Relaxed structures: Ba2TiMoO6

One point defect at a time was put into Ba2TiMoO6: O vacancy (next to 1 Mo and 1 Ti); Ti-on-Ba antisite. The perfect cell has 30 atoms. Its lattice was held, and the atoms relaxed.

A neutral O vacancy (next to 1 Mo and 1 Ti) in Ba2TiMoO6 (P4/mmm), 30-atom cell, relaxed in PBEsol (VASP):
{"group": "Cmm2", "cell": {"a": 5.642, "b": 16.926, "c": 8.055}, "sites": [["Ba", "2b", 0, 0.5, 0.2564], ["Ba", "2b", 0, 0.5, 0.7439], ["Ba", "4e", 0, 0.168, 0.2558], ["Ba", "4e", 0, 0.1683, 0.7442], ["Mo", "2a", 0, 0, 0.999], ["Mo", "4e", 0, 0.3343, 0.0005], ["O", "2a", 0, 0, 0.2546], ["O", "4c", 0.25, 0.25, 0.0023], ["O", "4c", 0.25, 0.25, 0.4986], ["O", "4e", 0, 0.3322, 0.7463], ["O", "4e", 0, 0.3352, 0.2553], ["O", "8f", 0.2465, 0.0821, 0.5053], ["O", "8f", 0.2497, 0.4169, 0.9963], ["Ti", "2a", 0, 0, 0.484], ["Ti", "4e", 0, 0.333, 0.5008]]}

A neutral Ti-on-Ba antisite in Ba2TiMoO6 (P4/mmm), 30-atom cell, relaxed in PBEsol (VASP):
{"group": "Cmm2", "cell": {"a": 5.642, "b": 16.926, "c": 8.055}, "sites": [["Ba", "2b", 0, 0.5, 0.2284], ["Ba", "4e", 0, 0.1647, 0.7544], ["Ba", "4e", 0, 0.1665, 0.2566], ["Mo", "2a", 0, 0, 0.9992], ["Mo", "4e", 0, 0.3347, 0.0017], ["O", "2a", 0, 0, 0.2612], ["O", "2a", 0, 0, 0.7507], ["O", "4c", 0.25, 0.25, 0.0043], ["O", "4c", 0.25, 0.25, 0.5048], ["O", "4e", 0, 0.3329, 0.751], ["O", "4e", 0, 0.3342, 0.2593], ["O", "8f", 0.2326, 0.4222, 0.5132], ["O", "8f", 0.2478, 0.0839, 0.002], ["Ti", "2a", 0, 0, 0.5096], ["Ti", "2b", 0, 0.5, 0.6092], ["Ti", "4e", 0, 0.33, 0.5082]]}
